Relaxed structures: MgCd4O5

In MgCd4O5, a fraction x of the Cd atoms was replaced by Hg. Every composition used one cell of 10 atoms with 4 of these sites, and the atoms and the lattice relaxed.

MgCd4O5 (I4/m), relaxed in optPBE-vdW (VASP):
{"group": "I4/m", "cell": {"a": 7.439, "c": 4.695}, "sites": [["Cd", "8h", 0.0976, 0.7017, 0.5], ["Mg", "2a", 0, 0, 0], ["O", "2b", 0, 0, 0.5], ["O", "8h", 0.0861, 0.7215, 0]]}

MgCd3HgO5 (Cm), relaxed in PBEsol (VASP):
{"group": "Cm", "cell": {"a": 10.435, "b": 4.622, "c": 7.321, "beta": 134.18}, "sites": [["Cd", "2a", 0.0979, 0.5, 0.7956], ["Cd", "2a", 0.2025, 0, 0.6087], ["Cd", "2a", 0.2942, 0.5, 0.3942], ["Hg", "2a", 0.402, 0, 0.2008], ["Mg", "2a", 0.002, 0, 0.0002], ["O", "2a", 0.0044, 0.5, 0.9974], ["O", "2a", 0.0779, 0, 0.79], ["O", "2a", 0.2321, 0.5, 0.6513], ["O", "2a", 0.2723, 0, 0.3641], ["O", "2a", 0.4148, 0.5, 0.1977]]}

MgCd3HgO5 (Cm), relaxed in optPBE-vdW (VASP):
{"group": "Cm", "cell": {"a": 10.623, "b": 4.689, "c": 7.443, "beta": 134.09}, "sites": [["Cd", "2a", 0.0994, 0.5, 0.7978], ["Cd", "2a", 0.2031, 0, 0.6091], ["Cd", "2a", 0.2936, 0.5, 0.3943], ["Hg", "2a", 0.4016, 0, 0.2008], ["Mg", "2a", 0.0019, 0, 0.9997], ["O", "2a", 0.0047, 0.5, 0.997], ["O", "2a", 0.0755, 0, 0.7884], ["O", "2a", 0.2348, 0.5, 0.6562], ["O", "2a", 0.2683, 0, 0.3585], ["O", "2a", 0.4171, 0.5, 0.1981]]}

MgCd2Hg2O5 (C2/m), unstable to distortion according to a learned potential, relaxed in PBEsol (VASP):
{"group": "C2/m", "cell": {"a": 10.475, "b": 4.627, "c": 7.244, "beta": 132.45}, "sites": [["Cd", "4i", 0.2061, 0, 0.6097], ["Hg", "4i", 0.1, 0.5, 0.7979], ["Mg", "2a", 0, 0, 0], ["O", "2b", 0, 0.5, 0], ["O", "4i", 0.0723, 0, 0.7807], ["O", "4i", 0.2422, 0.5, 0.66]]}

MgCd2Hg2O5 (C2/m), unstable to distortion according to a learned potential, relaxed in optPBE-vdW (VASP):
{"group": "C2/m", "cell": {"a": 10.677, "b": 4.699, "c": 7.363, "beta": 132.28}, "sites": [["Cd", "4i", 0.2065, 0, 0.61], ["Hg", "4i", 0.1009, 0.5, 0.7987], ["Mg", "2a", 0, 0, 0], ["O", "2b", 0, 0.5, 0], ["O", "4i", 0.0691, 0, 0.7788], ["O", "4i", 0.2458, 0.5, 0.6654]]}

MgCdHg3O5 (Cm), unstable to distortion according to a learned potential, relaxed in PBEsol (VASP):
{"group": "Cm", "cell": {"a": 10.608, "b": 4.599, "c": 7.376, "beta": 132.58}, "sites": [["Cd", "2a", 0.2965, 0.5, 0.3934], ["Hg", "2a", 0.0969, 0.5, 0.7977], ["Hg", "2a", 0.2064, 0, 0.6063], ["Hg", "2a", 0.3942, 0, 0.1877], ["Mg", "2a", 0.002, 0, 0.0044], ["O", "2a", 0.0107, 0.5, 0.0181], ["O", "2a", 0.0616, 0, 0.7797], ["O", "2a", 0.2429, 0.5, 0.6686], ["O", "2a", 0.2638, 0, 0.3324], ["O", "2a", 0.4251, 0.5, 0.2118]]}

MgCdHg3O5 (Cm), unstable to distortion according to a learned potential, relaxed in optPBE-vdW (VASP):
{"group": "Cm", "cell": {"a": 10.856, "b": 4.661, "c": 7.53, "beta": 132.58}, "sites": [["Cd", "2a", 0.2957, 0.5, 0.3925], ["Hg", "2a", 0.0972, 0.5, 0.7981], ["Hg", "2a", 0.2069, 0, 0.6062], ["Hg", "2a", 0.3936, 0, 0.1865], ["Mg", "2a", 0.0023, 0, 0.0047], ["O", "2a", 0.0114, 0.5, 0.0191], ["O", "2a", 0.056, 0, 0.7773], ["O", "2a", 0.2462, 0.5, 0.676], ["O", "2a", 0.2606, 0, 0.3256], ["O", "2a", 0.4301, 0.5, 0.214]]}

MgHg4O5 (I4/m), unstable to distortion according to a learned potential, relaxed in r2SCAN (VASP):
{"group": "I4/m", "cell": {"a": 7.792, "c": 4.545}, "sites": [["Hg", "8h", 0.1021, 0.7088, 0.5], ["Mg", "2a", 0, 0, 0], ["O", "2b", 0, 0, 0.5], ["O", "8h", 0.0526, 0.7334, 0]]}

MgHg4O5 (I4/m), unstable to distortion according to a learned potential, relaxed in PBEsol (VASP):
{"group": "I4/m", "cell": {"a": 7.75, "c": 4.536}, "sites": [["Hg", "8h", 0.1024, 0.7092, 0.5], ["Mg", "2a", 0, 0, 0], ["O", "2b", 0, 0, 0.5], ["O", "8h", 0.0527, 0.7313, 0]]}

MgHg4O5 (I4/m), unstable to distortion according to a learned potential, relaxed in optPBE-vdW (VASP):
{"group": "I4/m", "cell": {"a": 7.996, "c": 4.557}, "sites": [["Hg", "8h", 0.1023, 0.7108, 0.5], ["Mg", "2a", 0, 0, 0], ["O", "2b", 0, 0, 0.5], ["O", "8h", 0.0427, 0.7363, 0]]}
